Cubic Mg2ZrSnO6 from first principles

Mg2ZrSnO6 was built from Pb2ZrTiO6 (I4mm; itself made from PbTiO3 by substitution) by replacing Ti by Sn, then replacing Pb by Ba, then replacing Ba by Mg.

Method
Structure relaxed by PBEsol in the program VASP. Also run on that structure: the hybrid B3LYP (VASP). Relaxed separately: the machine-learned potential MACE-MPA-0.

Computing times, on virtual CPUs of a shared server
Method | k-points | One run
PBEsol (VASP) | 6×6×6 | 47 s on 1 CPU
mBJ (VASP) | 6×6×6 | 3.7 min on 1 CPU
B3LYP (VASP) | 3×3×3 | 6 min on 1 CPU
MACE-MPA-0 | n/a | under 1 s on 1 CPU
One run is the wall time to compute the 10-atom cell from scratch, at fixed geometry with those k-points, plus any analysis of its bands, orbitals and charges, which differs between methods.

A machine-learned potential finds that this structure, once disturbed, distorts and gains at least 543 meV per atom.

Properties
Property | Method and value
Band gap (eV) | PBEsol gives 0.91, B3LYP gives 2.69
Formation energy (eV/atom) | PBEsol gives −2.115, MACE-MPA-0 gives −2.130
Volume per atom (Å³) | PBEsol gives 13.08, MACE-MPA-0 gives 13.50
Harmonic-mean electron mass (m_e) | PBEsol gives 0.267

In PBEsol the gap is direct; the valence edge is mainly O p; the conduction edge is mainly Mg s and O s. mBJ in the program VASP disagrees on the harmonic-mean electron mass, giving 0.410 m_e.

Stability
At 0 K, PBEsol finds it unstable, with imaginary vibration at the zone centre (down to 304i cm⁻¹).

Structure
The crystal is cubic (Fm-3m). Its primitive cell in JSON:
{"lattice_angstrom": [[-2.849, 2.849, 4.029], [2.849, -2.849, 4.029], [2.849, 2.849, -4.029]], "species": ["O", "O", "O", "O", "O", "O", "Sn", "Zr", "Mg", "Mg"], "fractional": [[0.0208, 0.0208, 0.5036], [0.0208, 0.5172, 0.0], [0.5172, 0.5172, 0.0], [0.5172, 0.5172, 0.4964], [0.5172, 0.0208, 0.0], [0.0208, 0.0208, 0.0], [0.269, 0.269, 0.0], [0.769, 0.769, 0.0], [0.519, 0.019, 0.5], [0.019, 0.519, 0.5]]}